Relaxed structures: Pb3STe2

In Pb3STe2, a fraction x of the Te atoms was replaced by Se. Every composition used one cell of 12 atoms with 4 of these sites, and the atoms and the lattice relaxed.

Pb3STe2 (C2/m), relaxed in HSE06 (our DFT code):
{"group": "C2/m", "cell": {"a": 7.75, "b": 4.475, "c": 10.964, "beta": 90.01}, "sites": [["Pb", "2d", 0, 0.5, 0.5], ["Pb", "4i", 0.1668, 0, 0.1448], ["S", "2b", 0, 0.5, 0], ["Te", "4i", 0.1667, 0, 0.6772]]}

Pb3STe2 (C2/m), relaxed in LDA (CP2K):
{"group": "C2/m", "cell": {"a": 7.562, "b": 4.368, "c": 10.658, "beta": 90.03}, "sites": [["Pb", "2d", 0, 0.5, 0.5], ["Pb", "4i", 0.167, 0, 0.1434], ["S", "2b", 0, 0.5, 0], ["Te", "4i", 0.1667, 0, 0.6781]]}

Pb6S2Te3Se (Cm), relaxed in HSE06 (our DFT code) (doubtful: the cells may differ in a second way, such as a distortion that only some of them made, so their differences needn't come from the stated change):
{"group": "Cm", "cell": {"a": 23.055, "b": 4.437, "c": 7.728, "beta": 109.55}, "sites": [["Pb", "2a", 0.007, 0, 0.0324], ["Pb", "2a", 0.0115, 0.5, 0.5296], ["Pb", "2a", 0.1571, 0.5, 0.3357], ["Pb", "2a", 0.1578, 0, 0.8609], ["Pb", "2a", 0.3246, 0.5, 0.1855], ["Pb", "2a", 0.3316, 0, 0.6778], ["S", "2a", 0.082, 0.5, 0.9239], ["S", "2a", 0.0842, 0, 0.4159], ["Se", "2a", 0.2422, 0, 0.2478], ["Te", "2a", 0.2438, 0.5, 0.7517], ["Te", "2a", 0.4158, 0, 0.0934], ["Te", "2a", 0.4215, 0.5, 0.5924]]}

Pb3STeSe (C2/m), relaxed in LDA (CP2K):
{"group": "C2/m", "cell": {"a": 22.198, "b": 4.288, "c": 7.421, "beta": 109.43}, "sites": [["Pb", "2b", 0, 0.5, 0], ["Pb", "2c", 0, 0, 0.5], ["Pb", "4i", 0.1712, 0.5, 0.8538], ["Pb", "4i", 0.1779, 0, 0.3296], ["S", "4i", 0.2452, 0, 0.7488], ["Se", "4i", 0.0847, 0, 0.9198], ["Te", "4i", 0.0901, 0.5, 0.4218]]}

Pb6S2TeSe3 (Cm), relaxed in HSE06 (our DFT code):
{"group": "Cm", "cell": {"a": 22.63, "b": 4.355, "c": 7.543, "beta": 109.41}, "sites": [["Pb", "2a", 0.0008, 0, 0.0212], ["Pb", "2a", 0.0042, 0.5, 0.5163], ["Pb", "2a", 0.1564, 0, 0.8485], ["Pb", "2a", 0.1587, 0.5, 0.332], ["Pb", "2a", 0.3326, 0.5, 0.1906], ["Pb", "2a", 0.3378, 0, 0.6788], ["S", "2a", 0.0777, 0.5, 0.924], ["S", "2a", 0.0818, 0, 0.4252], ["Se", "2a", 0.2457, 0, 0.2573], ["Se", "2a", 0.4157, 0, 0.0955], ["Se", "2a", 0.4211, 0.5, 0.5987], ["Te", "2a", 0.2465, 0.5, 0.7588]]}

Pb3SSe2 (C2/m), relaxed in HSE06 (our DFT code):
{"group": "C2/m", "cell": {"a": 7.474, "b": 4.315, "c": 10.572, "beta": 90.01}, "sites": [["Pb", "2a", 0, 0, 0], ["Pb", "4i", 0.1667, 0.5, 0.6585], ["S", "2c", 0, 0, 0.5], ["Se", "4i", 0.1667, 0.5, 0.1706]]}
